CaRhSb2 (R3m)

The starting structure is a calculated one from the Alexandria database (agm003173896).

VASP relaxed the cell in r2SCAN, with PBE PAW potentials (Ca_sv, Rh_pv, Sb), a 450 eV cutoff, Gaussian smearing of 0.1 eV. That geometry also served for the hybrid HSE06 (VASP). A copy was also relaxed with PBEsol (VASP) and the machine-learned potential PET-OMat-S.

Computing times, on virtual CPUs of a shared Intel Xeon server
Method | k-points | One run
r2SCAN (VASP) | 11×11×11 | not given
r2SCAN (GPAW) | 11×11×11 | 7.9 min on 8 CPUs
PBEsol (VASP) | 11×11×11 | not given
mBEEF (VASP) | 11×11×11 | not given
r2SCAN+rVV10 (VASP) | 11×11×11 | not given
HSE06 (VASP) | 10×10×10 | not given
PET-OMat-S | n/a | under 1 s on 1 CPU
PBEsol+DMFT (w2dynamics) | 10×10×10 | not given
One run is the wall time to compute the 4-atom cell from scratch, at fixed geometry with those k-points, plus any analysis of its bands, orbitals and charges, which differs between methods. HSE06 (VASP) takes its exact exchange from every second k-point along each axis. DMFT's k-points and times are for primitive cells, which can have fewer atoms, and one run covers its bands and all the iterations of its loop.

The Fermi velocity is from interpolated bands, which at times puts it 10 to 20% too low. HSE06 tends to make a metal's bands too wide and its moments too large, so a GGA is often nearer to measurement. The density of states is a broadened average over interpolated bands, and can be 20% or more from the value at the Fermi level itself.

Property | Method and value
Formation energy (eV/atom) | r2SCAN gives −0.717, PBEsol gives −0.648, PET-OMat-S gives −0.615
Volume per atom (Å³) | r2SCAN gives 24.70, PBEsol gives 23.97, PET-OMat-S gives 24.89
Bulk modulus (GPa) | PET-OMat-S gives 64
Density of states at E_F (states/eV per atom) | r2SCAN gives 0.38, HSE06 gives 0.30, PBEsol gives 0.41
Highest phonon at Γ (cm⁻¹) | PBEsol gives 205, PET-OMat-S gives 188
Mean Fermi velocity (10⁵ m/s) | r2SCAN gives 5.2, HSE06 gives 6.6, PBEsol gives 4.9

It has no band gap in r2SCAN, and the states at the Fermi level are mainly Sb p and Rh d. It has none in HSE06 either. Dynamical mean-field theory (PBEsol+DMFT in w2dynamics; U = 4.5 eV and J = 0.67 eV on Rh d; a static U of 2 eV on Sb p) describes the paramagnet at 600 K. Such results depend on U and J, and some true Mott insulators stay metals. The paramagnet is a Fermi liquid. It has a mass enhancement of 1.0 and no large unscreened d moment.

At 0 K, PBEsol finds no imaginary vibration at the zone centre.

The crystal is trigonal, R3m (No. 160, hexagonal axes), with a = 4.270 Å, c = 18.774 Å. Its sites are Ca 3a (0, 0, 0.0005); Rh 3a (0, 0, 0.1761); Sb 3a (0, 0, 0.5634), 3a (0, 0, 0.7809).